Relaxed structures: W4CoCu

In W4CoCu, every Cu atom was replaced by Ni or Ag. Each began in the structure of W4CoCu, and the atoms and the lattice relaxed within its symmetry.

W4CoAg (R-3m), held on the lattice of W4CoCu, spin-polarized, relaxed in PBEsol (VASP):
{"group": "R-3m", "cell": {"a": 4.204, "c": 18.438}, "sites": [["Ag", "3a", 0, 0, 0], ["Co", "3b", 0, 0, 0.5], ["W", "6c", 0, 0, 0.1384], ["W", "6c", 0, 0, 0.3746]]}
